Tetragonal Mg2Y2CuAu3 from first principles

This crystal was modelled from MgYAu2 (P4/mmm) by replacing 25% of the Au by Ag in an ordered pattern, then replacing Ag by Cu.

Method
The geometry is from r2SCAN (our DFT code, 500 eV cutoff) under symmetry constraints. Values from the hybrid HSE06 (our DFT code), PBEsol (our DFT code) and the machine-learned potential PET-MAD-S 1.6 follow a separate relaxation.

Computing times, on virtual CPUs of a shared AMD EPYC server
Method | k-points | One run
r2SCAN (our DFT code) | 7×7×7 | 59 s on 1 CPU
PBEsol (our DFT code) | 7×7×7 | 52 s on 1 CPU
r2SCAN+SOC (our DFT code) | 7×7×7 | 85 s on 2 CPUs
TM (VASP) | 7×7×7 | not given
HSE12s (our DFT code) | 6×6×6 | 68 s on 6 CPUs
HSE06 (our DFT code) | 6×6×6 | 75 s on 6 CPUs
PET-MAD-S 1.6 | n/a | under 1 s on 1 CPU
One run is the wall time to compute the 8-atom cell from scratch, at fixed geometry with those k-points, plus any analysis of its bands, orbitals and charges, which differs between methods.

HSE06 tends to make a metal's bands too wide and its moments too large, so a GGA is often nearer to measurement. The density of states is a broadened average over interpolated bands, and can be 20% or more from the value at the Fermi level itself.

Structure
Tetragonal, I4mm (No. 107), with a = 4.826 Å, c = 13.650 Å
Mg 4b (0, 1/2, 0.2480)
Y 4b (0, 1/2, 0.0011)
Cu 2a (0, 0, 0.1395)
Au 2a (0, 0, 0.6343), 2a (0, 0, 0.3589), 2a (0, 0, 0.8690)

Stability
At 0 K, r2SCAN finds no imaginary vibration at the zone centre, though PET-MAD-S 1.6 finds a vibration that is very soft or unstable.

Properties
Formation energy (eV/atom): r2SCAN gives −0.603, HSE06 gives −0.594, PBEsol gives −0.574, PET-MAD-S 1.6 gives −0.600
Volume per atom (Å³): r2SCAN gives 19.87, HSE06 gives 20.21, PBEsol gives 19.45, PET-MAD-S 1.6 gives 20.04
Bulk modulus (GPa): HSE06 gives 76, PBEsol gives 85, PET-MAD-S 1.6 gives 75
Density of states at E_F (states/eV per atom): r2SCAN gives 0.49, HSE06 gives 0.48, PBEsol gives 0.52
Shear modulus (GPa): PBEsol gives 32, PET-MAD-S 1.6 gives 29
Debye temperature from elasticity (K): PBEsol gives 230, PET-MAD-S 1.6 gives 219
Highest phonon at Γ (cm⁻¹): r2SCAN gives 239, HSE06 gives 234, PBEsol gives 243, PET-MAD-S 1.6 gives 242

It has no band gap in r2SCAN. It has none in HSE12s or HSE06 either.